Relaxed structures: SrTaNO2

In SrTaNO2, a fraction x of the Sr atoms was replaced by Ba. Every composition used one cell of 10 atoms with 2 of these sites, and the atoms and the lattice relaxed.

BaTaNO2 (P4/mmm), unstable to distortion according to a learned potential, relaxed in PBEsol (VASP):
{"group": "P4/mmm", "cell": {"a": 4.089, "c": 4.108}, "sites": [["Ba", "1d", 0.5, 0.5, 0.5], ["N", "1b", 0, 0, 0.5], ["O", "2f", 0, 0.5, 0], ["Ta", "1a", 0, 0, 0]]}
